Hf3C2N (P-3m1)

This crystal was derived from Zr3C2N (P-3m1) by replacing Zr by Hf.

We optimised the atoms and lattice with plane-wave r2SCAN in our DFT code, keeping the symmetry. For comparison we relaxed it with PBEsol (our DFT code).

Computing times, on virtual CPUs of a shared AMD EPYC server
Method | k-points | One run
r2SCAN (our DFT code) | 13×13×5 | 44 s on 1 CPU
PBEsol (our DFT code) | 13×13×5 | 28 s on 1 CPU
r2SCAN-L (VASP) | 13×13×5 | not given
r2SCAN+SOC (our DFT code) | 13×13×5 | 87 s on 1 CPU
HSE06 (our DFT code) | 11×11×4 | 51 s on 4 CPUs
HSE12s (our DFT code) | 11×11×4 | 58 s on 4 CPUs
One run is the wall time to compute the 6-atom cell from scratch, at fixed geometry with those k-points, plus any analysis of its bands, orbitals and charges, which differs between methods.

The formation energy's elemental references include diamond-cubic C. The plasma energy is the unscreened one, from the bands' slopes on the Fermi surface, which was sampled on a fine grid of its own, and not on the k-mesh. It is not the plasmon's energy, which is shifted by transitions between bands. Among metals that have been measured, Drude fits to optical data mostly come within 10% of such values for simple and noble metals. They are up to about 40% lower for transition metals and their compounds, and lower still for strongly correlated ones. The mean over directions is a root mean square. Spin-orbit coupling can matter with Hf: in tests on metals with 5d elements, it lowered the plasma energy by 5% typically and 17% at most. The resistivity is only the part that phonons cause in a perfect, ordered crystal, by the Boltzmann equation with harmonic phonons and no thermal expansion. In tests, half of 74 compounds measured 1.1 to 2 times r2SCAN's value, or 1.2 to 2.1 times PBEsol's, in part from their defects. A quarter measured more, carbides often several times as much, and a few about a third less than was computed. Spin-orbit coupling is left out, and can matter with Hf: in tests with Ta, W, Re, Ir and Pt, leaving it out put the resistivity 4 to 36% low. The mean over directions is the inverse of the mean conductivity, and is near a polycrystal's value.

The crystal is trigonal (P-3m1). Its primitive cell in POSCAR format:
Hf3C2N
1.0
3.2578 0 0
-1.6289 2.8213 0
0 0 7.9782
C N Hf
2 1 3
Direct
0.3333 0.6667 0.828
0.6667 0.3333 0.172
0 0 0.5
0 0 0
0.3333 0.6667 0.3286
0.6667 0.3333 0.6714

Property | r2SCAN | PBEsol
Formation energy (eV/atom) | −1.459 | −1.351
Volume per atom (Å³) | 12.22 | 11.99
Resistivity from phonons at 300 K (mean over directions), in μΩ cm | 10.2 | 9.8
Drude plasma energy (mean over directions), in eV | 5.47 | 5.47

It has no band gap in r2SCAN, and the states at the Fermi level are mainly Hf d. It has none in HSE06 or HSE12s either.

At 0 K, r2SCAN finds no imaginary vibration in a supercell of 300 atoms.